Relaxed structures: MgHg3ZnTe5

Films of MgHg3ZnTe5 with (11-20) faces were cut to different thicknesses. Each has the bulk's composition, and bare surfaces. Indices refer to the conventional cell of the ordered crystal (R3m). The in-plane lattice was held at the bulk's, and all atoms relaxed.

MgHg3ZnTe5 (R3m), relaxed in HSE06:
{"group": "R3m", "cell": {"a": 4.569, "c": 56.022}, "sites": [["Hg", "3a", 0, 0, 0.4007], ["Hg", "3a", 0, 0, 0.8025], ["Hg", "3a", 0, 0, 0.9991], ["Mg", "3a", 0, 0, 0.5978], ["Te", "3a", 0, 0, 0.0495], ["Te", "3a", 0, 0, 0.2481], ["Te", "3a", 0, 0, 0.4512], ["Te", "3a", 0, 0, 0.6478], ["Te", "3a", 0, 0, 0.8531], ["Zn", "3a", 0, 0, 0.2003]]}

MgHg3ZnTe5 (R3m), relaxed in PBEsol:
{"group": "R3m", "cell": {"a": 4.53, "c": 55.619}, "sites": [["Hg", "3a", 0, 0, 0.4008], ["Hg", "3a", 0, 0, 0.8027], ["Hg", "3a", 0, 0, 0.9992], ["Mg", "3a", 0, 0, 0.5977], ["Te", "3a", 0, 0, 0.0495], ["Te", "3a", 0, 0, 0.2476], ["Te", "3a", 0, 0, 0.4512], ["Te", "3a", 0, 0, 0.6479], ["Te", "3a", 0, 0, 0.8532], ["Zn", "3a", 0, 0, 0.2001]]}

The (11-20) surface of MgHg3ZnTe5 (R3m), 4.5 Å film, relaxed in HSE06:
20
Lattice="18.8592 -0.0038 0 -1.1055 7.8366 0 0 0 15.2649" pbc="T T F"
Te 12.363 0.154 6.2
Te 15.736 3.312 6.203
Te 0.259 6.427 6.194
Te 4.641 1.941 6.283
Te 7.775 4.936 6.45
Hg 14.848 0.873 7.24
Zn 6.961 2.59 7.288
Hg 18.222 3.972 7.258
Hg 10.333 5.616 7.333
Mg 2.621 7.383 7.276
Hg 10.885 1.698 7.932
Hg 18.775 0.053 8.007
Mg 3.174 3.464 7.989
Hg 14.295 4.791 8.025
Zn 6.409 6.509 7.977
Te 8.328 1.018 8.815
Te 4.089 5.859 8.982
Te 0.812 2.509 9.071
Te 11.81 4.072 9.064
Te 15.184 7.23 9.062

The (11-20) surface of MgHg3ZnTe5 (R3m), 4.5 Å film, relaxed in PBEsol:
20
Lattice="18.7231 0 0 -1.0959 7.769 0 0 0 15.2649" pbc="T T F"
Te 12.272 0.156 6.203
Te 4.615 1.957 6.246
Te 15.642 3.276 6.21
Te 0.289 6.32 6.184
Te 7.698 4.906 6.464
Hg 14.74 0.86 7.248
Zn 6.892 2.584 7.293
Hg 18.111 3.897 7.284
Hg 10.242 5.578 7.345
Mg 2.589 7.369 7.32
Hg 10.79 1.693 7.92
Mg 3.137 3.485 7.945
Hg 18.659 0.013 7.981
Hg 14.192 4.744 8.017
Zn 6.344 6.468 7.972
Te 8.246 1.021 8.801
Te 4.067 5.841 9.019
Te 0.837 2.436 9.081
Te 11.724 4.041 9.061
Te 15.094 7.16 9.055

The (11-20) surface of MgHg3ZnTe5 (R3m), 4.5 Å film, relaxed in r2SCAN:
20
Lattice="18.8856 0.0023 0 -1.1045 7.8295 0 0 0 15.2649" pbc="T T F"
Te 12.389 0.143 6.183
Te 15.763 3.313 6.186
Te 0.268 6.425 6.18
Te 4.656 1.954 6.287
Te 7.78 4.927 6.472
Hg 14.868 0.875 7.248
Zn 6.964 2.592 7.295
Hg 18.244 3.972 7.268
Mg 2.622 7.392 7.279
Hg 10.349 5.611 7.353
Hg 10.901 1.696 7.911
Hg 18.796 0.057 7.997
Mg 3.174 3.477 7.986
Hg 14.316 4.79 8.017
Zn 6.412 6.506 7.97
Te 8.333 1.012 8.792
Te 4.104 5.869 8.978
Te 0.82 2.51 9.085
Te 11.836 4.057 9.082
Te 15.211 7.228 9.079

The (11-20) surface of MgHg3ZnTe5 (R3m), 6.8 Å film, relaxed in HSE06:
30
Lattice="18.8592 -0.0038 0 -1.1055 7.8366 0 0 0 17.5298" pbc="T T F"
Te 15.544 3.503 6.246
Te 0.087 6.701 6.228
Te 12.157 0.361 6.262
Te 4.568 2.001 6.349
Te 7.606 4.999 6.485
Hg 14.787 0.917 6.945
Hg 18.153 4.119 6.901
Mg 2.69 7.274 6.891
Hg 10.251 5.648 6.981
Zn 6.995 2.531 7.106
Te 8.337 0.98 8.765
Hg 11.243 1.324 8.765
Te 0.772 2.642 8.765
Mg 3.567 3.011 8.765
Te 11.789 4.14 8.765
Hg 14.676 4.461 8.765
Te 4.049 5.789 8.765
Zn 6.737 6.093 8.765
Te 15.202 7.291 8.765
Hg -0.731 7.614 8.765
Zn 6.995 2.531 10.424
Hg 10.251 5.648 10.549
Hg 14.787 0.917 10.585
Hg 18.153 4.119 10.628
Mg 2.69 7.274 10.639
Te 7.606 4.999 11.045
Te 4.568 2.001 11.181
Te 12.157 0.361 11.268
Te 15.544 3.503 11.284
Te 0.087 6.701 11.302

The (11-20) surface of MgHg3ZnTe5 (R3m), 6.8 Å film, relaxed in PBEsol:
30
Lattice="18.7231 0 0 -1.0959 7.769 0 0 0 17.5298" pbc="T T F"
Te 0.058 6.653 6.226
Te 12.064 0.359 6.272
Te 4.556 2.008 6.338
Te 15.427 3.477 6.256
Te 7.537 4.949 6.513
Hg 18.015 4.09 6.943
Mg 2.653 7.231 6.915
Hg 14.671 0.912 6.989
Hg 10.165 5.604 7.032
Zn 6.94 2.512 7.17
Te 8.288 0.949 8.765
Hg 11.168 1.296 8.765
Te 0.787 2.612 8.765
Mg 3.58 2.982 8.765
Te 11.725 4.088 8.765
Hg 14.585 4.415 8.765
Te 4.041 5.749 8.765
Zn 6.695 6.037 8.765
Te 15.117 7.219 8.765
Hg -0.704 7.54 8.765
Zn 6.94 2.512 10.36
Hg 14.671 0.912 10.541
Hg 10.165 5.604 10.497
Hg 18.015 4.09 10.587
Mg 2.653 7.231 10.615
Te 7.537 4.949 11.017
Te 4.556 2.008 11.192
Te 12.064 0.359 11.258
Te 15.427 3.477 11.274
Te 0.058 6.653 11.304

The (11-20) surface of MgHg3ZnTe5 (R3m), 6.8 Å film, relaxed in r2SCAN:
30
Lattice="18.8856 0.0023 0 -1.1045 7.8295 0 0 0 17.5298" pbc="T T F"
Te 12.167 0.363 6.247
Te 15.564 3.504 6.229
Te 0.092 6.697 6.205
Te 4.587 2.012 6.351
Te 7.596 4.994 6.504
Hg 18.17 4.12 6.919
Mg 2.695 7.28 6.887
Hg 14.795 0.915 6.969
Hg 10.245 5.649 7.013
Zn 6.991 2.541 7.147
Te 8.347 0.982 8.765
Hg 11.284 1.309 8.765
Te 0.785 2.631 8.765
Mg 3.578 3.025 8.765
Te 11.826 4.136 8.765
Hg 14.733 4.442 8.765
Te 4.055 5.801 8.765
Zn 6.736 6.102 8.765
Te 15.251 7.286 8.765
Hg -0.682 7.569 8.765
Zn 6.991 2.541 10.383
Hg 10.245 5.649 10.516
Hg 14.795 0.915 10.561
Hg 18.17 4.12 10.611
Mg 2.695 7.28 10.643
Te 7.596 4.994 11.026
Te 4.587 2.012 11.179
Te 12.167 0.363 11.283
Te 15.564 3.504 11.3
Te 0.092 6.697 11.325

The (11-20) surface of MgHg3ZnTe5 (R3m), 9.1 Å film, relaxed in HSE06:
40
Lattice="18.8592 -0.0038 0 -1.1055 7.8366 0 0 0 19.7948" pbc="T T F"
Te 15.632 3.428 6.113
Te 0.15 6.598 6.114
Te 12.207 0.297 6.153
Te 4.581 1.977 6.283
Te 7.619 5.013 6.527
Hg 18.175 4.095 7.037
Hg 14.765 0.946 7.057
Hg 10.241 5.681 7.148
Mg 2.634 7.325 7.069
Zn 6.934 2.572 7.208
Hg 14.475 4.685 8.289
Hg -1.017 7.784 8.334
Hg 11.072 1.545 8.36
Mg 3.477 3.071 8.568
Zn 6.706 6.169 8.714
Te 8.292 1.039 8.843
Te 0.724 2.652 8.921
Te 11.746 4.207 8.939
Te 4.039 5.814 8.886
Te 15.105 7.351 8.923
Te 12.299 0.289 10.855
Te 4.591 1.896 10.909
Te 15.657 3.432 10.872
Te 0.171 6.57 10.874
Te 7.739 4.957 10.951
Zn 7.258 2.251 11.08
Mg 2.925 6.989 11.227
Hg 10.519 5.463 11.435
Hg 15.028 0.767 11.506
Hg -0.464 3.866 11.46
Hg 10.794 1.763 12.647
Zn 6.381 6.49 12.587
Mg 3.186 3.407 12.725
Hg 14.212 4.864 12.738
Hg 18.728 0.177 12.757
Te 8.172 1.094 13.268
Te 4.029 5.895 13.512
Te 11.654 4.215 13.642
Te 0.702 2.68 13.681
Te 15.079 7.346 13.682

The (11-20) surface of MgHg3ZnTe5 (R3m), 9.1 Å film, relaxed in PBEsol:
40
Lattice="18.7231 0 0 -1.0959 7.769 0 0 0 19.7948" pbc="T T F"
Te 15.499 3.417 6.149
Te 0.131 6.554 6.131
Te 12.105 0.297 6.181
Te 4.571 1.971 6.265
Te 7.546 4.965 6.58
Hg 14.636 0.951 7.095
Hg 18.019 4.079 7.078
Mg 2.591 7.293 7.142
Hg 10.155 5.64 7.203
Zn 6.874 2.548 7.265
Hg 11.003 1.491 8.425
Hg 14.404 4.611 8.385
Hg -0.976 7.704 8.387
Mg 3.474 3.058 8.545
Zn 6.667 6.114 8.754
Te 8.23 1.014 8.857
Te 0.726 2.639 8.937
Te 4.03 5.776 8.922
Te 15.008 7.295 8.936
Te 11.668 4.158 8.963
Te 12.216 0.273 10.832
Te 4.578 1.891 10.873
Te 15.556 3.41 10.859
Te 7.682 4.899 10.938
Te 0.178 6.523 10.858
Zn 7.215 2.229 11.041
Mg 2.926 6.943 11.249
Hg 14.952 0.727 11.409
Hg -0.428 3.82 11.408
Hg 10.455 5.376 11.369
Zn 6.326 6.433 12.53
Hg 10.703 1.755 12.592
Hg 18.567 0.194 12.717
Mg 3.139 3.409 12.653
Hg 14.088 4.835 12.7
Te 8.094 1.08 13.215
Te 4.023 5.856 13.529
Te 11.557 4.181 13.614
Te 14.951 7.302 13.646
Te 0.679 2.67 13.664

The (11-20) surface of MgHg3ZnTe5 (R3m), 9.1 Å film, relaxed in r2SCAN:
40
Lattice="18.8856 0.0023 0 -1.1045 7.8295 0 0 0 19.7948" pbc="T T F"
Te 12.241 0.268 6.135
Te 15.691 3.39 6.075
Te 0.176 6.557 6.074
Te 4.597 1.985 6.287
Te 7.627 5.008 6.565
Hg 14.78 0.943 7.108
Hg 18.214 4.081 7.086
Mg 2.637 7.326 7.073
Zn 6.924 2.581 7.24
Hg 10.249 5.677 7.226
Hg 14.461 4.74 8.138
Hg 11.058 1.619 8.245
Hg -1.057 7.786 8.231
Mg 3.478 3.074 8.57
Zn 6.715 6.173 8.735
Te 8.302 1.044 8.837
Te 4.056 5.818 8.886
Te 0.732 2.62 8.964
Te 11.797 4.208 8.991
Te 15.138 7.333 8.964
Te 12.349 0.293 10.804
Te 15.69 3.418 10.831
Te 0.179 6.535 10.831
Te 4.609 1.904 10.909
Te 7.75 4.959 10.958
Zn 7.268 2.258 11.059
Mg 2.925 6.989 11.225
Hg -0.505 3.871 11.564
Hg 10.506 5.534 11.55
Hg 15.013 0.825 11.656
Hg 10.801 1.763 12.569
Zn 6.372 6.496 12.555
Hg 18.767 0.166 12.709
Mg 3.189 3.411 12.722
Hg 14.228 4.858 12.686
Te 8.179 1.093 13.23
Te 4.045 5.899 13.508
Te 0.728 2.643 13.721
Te 11.688 4.183 13.66
Te 15.139 7.305 13.72
